Relaxed structures: BiSbTe

One point defect at a time was put into BiSbTe: Sb vacancy; Bi-on-Te antisite; Bi vacancy. The perfect cell has 24 atoms. Its lattice was held, and the atoms relaxed.

BiSbTe (Pnma), relaxed in r2SCAN:
{"group": "Pnma", "cell": {"a": 8.569, "b": 4.269, "c": 11.389}, "sites": [["Bi", "4c", 0.1458, 0.25, 0.2305], ["Sb", "4c", 0.1124, 0.25, 0.493], ["Te", "4c", 0.0804, 0.25, 0.8437]]}

BiSbTe (Pnma), relaxed in PBEsol:
{"group": "Pnma", "cell": {"a": 8.143, "b": 4.272, "c": 10.781}, "sites": [["Bi", "4c", 0.16, 0.25, 0.2198], ["Sb", "4c", 0.1193, 0.25, 0.4957], ["Te", "4c", 0.0891, 0.25, 0.8532]]}

A neutral Sb vacancy in BiSbTe (Pnma), 24-atom cell, relaxed in r2SCAN:
23
Lattice="0 -8.538 0 8.5694 -4.269 0 0 4.269 11.3886" pbc="T T T"
Sb 3.362 -9.559 0.012
Sb 3.362 -5.382 0.012
Te 0.856 -7.471 1.65
Te 0.826 -3.202 1.655
Bi 7.476 -9.609 2.471
Bi 7.476 -5.332 2.471
Bi 3.212 -5.317 3.009
Bi 3.212 -1.086 3.009
Te 5.12 -7.471 3.846
Te 5.141 -3.202 3.872
Sb 7.667 -9.588 5.47
Sb 7.667 -5.353 5.47
Sb 1.035 -3.202 5.682
Sb 0.974 1.067 5.804
Te 3.492 -5.445 7.641
Te 3.492 -0.959 7.641
Bi 5.42 -3.202 8.168
Bi 1.249 -3.202 8.652
Bi 0.97 1.067 8.835
Te 7.689 -5.426 9.47
Te 7.689 -0.977 9.47
Bi 4.842 1.067 9.847
Sb 5.293 -3.202 11.167

A neutral Sb vacancy in BiSbTe (Pnma), 24-atom cell, relaxed in PBEsol:
23
Lattice="0 -8.5431 0 8.1434 -4.2715 0 0 4.2715 10.7807" pbc="T T T"
Te 0.828 -7.475 1.473
Te 0.793 -3.204 1.48
Bi 6.95 -9.609 2.258
Bi 6.95 -5.341 2.258
Bi 2.895 -5.324 2.961
Bi 2.895 -1.084 2.961
Te 4.88 -7.475 3.764
Te 4.894 -3.204 3.762
Sb 7.217 -9.596 5.247
Sb 7.217 -5.354 5.247
Sb 1.036 -3.204 5.372
Sb 0.988 1.068 5.433
Te 3.335 -5.408 7.031
Te 3.335 -0.999 7.031
Bi 5.341 -3.204 7.62
Bi 1.348 -3.204 8.344
Bi 1.072 1.068 8.464
Te 7.309 -5.433 9.108
Te 7.309 -0.975 9.108
Bi 4.687 1.068 9.162
Sb 5.102 -3.204 10.626
Sb 3.147 -5.295 10.743
Sb 3.147 -1.113 10.743

A neutral Bi-on-Te antisite in BiSbTe (Pnma), 24-atom cell, relaxed in r2SCAN:
24
Lattice="0 -8.538 0 8.5694 -4.269 0 0 4.269 11.3886" pbc="T T T"
Sb 3.305 -9.589 0.115
Sb 3.305 -5.353 0.115
Te 0.823 -7.471 1.805
Te 0.742 -3.202 1.805
Bi 7.321 -9.539 2.576
Bi 7.321 -5.402 2.576
Bi 3.138 -5.396 3.107
Bi 3.138 -1.007 3.107
Te 5.032 -3.202 3.915
Bi 5.171 -7.471 4.107
Sb 7.608 -9.59 5.568
Sb 7.608 -5.352 5.568
Sb 0.972 -3.202 5.764
Sb 0.957 1.067 5.753
Te 3.524 -5.346 7.444
Te 3.524 -1.058 7.444
Bi 5.468 -7.471 8.31
Bi 5.461 -3.202 8.256
Bi 1.184 -3.202 8.777
Bi 1.167 1.067 8.767
Te 7.807 -5.341 9.606
Te 7.807 -1.062 9.606
Sb 5.233 -3.202 11.263
Sb 5.218 1.067 11.311

A neutral Bi-on-Te antisite in BiSbTe (Pnma), 24-atom cell, relaxed in PBEsol:
24
Lattice="0 -8.5431 0 8.1434 -4.2715 0 0 4.2715 10.7807" pbc="T T T"
Sb 3.068 -9.607 0.046
Sb 3.068 -5.344 0.046
Te 0.75 -7.475 1.609
Te 0.719 -3.204 1.589
Bi 6.803 -9.55 2.353
Bi 6.803 -5.401 2.353
Bi 2.812 -5.382 3.032
Bi 2.812 -1.025 3.032
Te 4.801 -3.204 3.788
Bi 4.86 -7.475 4.014
Sb 7.182 -9.605 5.332
Sb 7.182 -5.345 5.332
Sb 0.989 -3.204 5.388
Sb 0.989 1.068 5.386
Te 3.342 -5.349 6.957
Te 3.342 -1.058 6.957
Bi 5.38 -3.204 7.729
Bi 5.383 -7.475 7.789
Bi 1.304 -3.204 8.385
Bi 1.293 1.068 8.384
Te 7.406 -5.34 9.188
Te 7.406 -1.067 9.188
Sb 5.014 -3.204 10.721
Sb 5.014 1.068 10.77

A neutral Bi vacancy in BiSbTe (Pnma), 24-atom cell, relaxed in r2SCAN:
23
Lattice="0 -8.538 0 8.5694 -4.269 0 0 4.269 11.3886" pbc="T T T"
Sb 5.29 -7.471 0.094
Sb 5.263 -3.202 0.454
Te 0.479 -7.471 1.584
Te 0.555 -3.202 1.647
Bi 2.358 -5.44 2.693
Bi 2.358 -0.963 2.693
Bi 6.939 -9.464 3.073
Bi 6.939 -5.477 3.073
Te 4.909 -3.202 3.324
Te 4.904 -7.471 4.01
Sb 1.014 -3.202 5.637
Sb 1.039 1.067 5.826
Sb 7.678 -9.592 6.078
Sb 7.678 -5.349 6.078
Te 3.8 -5.372 7.587
Te 3.8 -1.031 7.587
Bi 1.914 -3.202 8.419
Bi 5.895 -3.202 8.57
Bi 1.555 1.067 8.782
Te 8.028 -5.36 9.34
Te 8.028 -1.044 9.34
Sb 3.368 -5.339 11.279
Sb 3.368 -1.065 11.279

A neutral Bi vacancy in BiSbTe (Pnma), 24-atom cell, relaxed in PBEsol:
23
Lattice="0 -8.5431 0 8.1434 -4.2715 0 0 4.2715 10.7807" pbc="T T T"
Sb 5.119 -3.204 0.441
Te 0.628 -7.475 1.458
Te 0.764 -3.204 1.527
Bi 6.866 -9.502 2.52
Bi 6.866 -5.449 2.52
Bi 2.592 -5.487 2.926
Bi 2.592 -0.92 2.926
Te 4.705 -3.204 3.34
Te 4.775 -7.475 3.86
Sb 1.025 -3.204 5.395
Sb 7.206 -9.594 5.53
Sb 7.206 -5.356 5.53
Sb 1.001 1.068 5.551
Te 3.328 -5.394 7.094
Te 3.328 -1.013 7.094
Bi 5.347 -3.204 7.672
Bi 1.462 -3.204 8.287
Bi 1.248 1.068 8.577
Te 7.348 -5.381 8.964
Te 7.348 -1.026 8.964
Sb 5.174 -3.204 10.681
Sb 3.201 -5.321 10.757
Sb 3.201 -1.087 10.757
